PtPd2Al (Fmmm)

The starting structure is a calculated one from the Alexandria database (agm003624854).

How was it computed?
We optimised the atoms and lattice with plane-wave r2SCAN in VASP, keeping the symmetry. We then ran the hybrid HSE06 (VASP) on the result. For comparison we relaxed it with the machine-learned potential MACE-MPA-0.

Computing times, on virtual CPUs of a shared AMD EPYC server
Method | k-points | One run
r2SCAN (VASP) | 8×8×8 | not given
r2SCAN (GPAW) | 8×8×8 | 7.7 min on 8 CPUs
r2SCAN-L (VASP) | 8×8×8 | not given
HSE06 (VASP) | 6×6×6 | not given
MACE-MPA-0 | n/a | under 1 s on 1 CPU
One run is the wall time to compute the 8-atom cell from scratch, at fixed geometry with those k-points, plus any analysis of its bands, orbitals and charges, which differs between methods. HSE06 (VASP) takes its exact exchange from every second k-point along each axis.

HSE06 tends to make a metal's bands too wide and its moments too large, so a GGA is often nearer to measurement. The density of states is a broadened average over interpolated bands, and can be 20% or more from the value at the Fermi level itself.

What does the calculation predict?
Property | r2SCAN | HSE06 | MACE-MPA-0
Formation energy (eV/atom) | −0.682 | n/a | −0.665
Volume per atom (Å³) | 14.67 | n/a | 15.12
Bulk modulus (GPa) | n/a | n/a | 165
Density of states at E_F (states/eV per atom) | 0.55 | 0.32 | n/a

It has no band gap in r2SCAN, and the states at the Fermi level are mainly Pd d and Pt d. It has none in HSE06 either.

What is known of its stability?
At 0 K, MACE-MPA-0 finds no imaginary vibration in a supercell of 64 atoms.

Where are the atoms?
The crystal is orthorhombic, Fmmm (No. 69), with a = 7.562 Å, b = 7.721 Å, c = 8.037 Å. Its sites are Al 8i (0, 0, 0.248); Pd 8f (1/4, 1/4, 1/4), 8h (0, 0.198, 0); Pt 8g (0.302, 0, 0).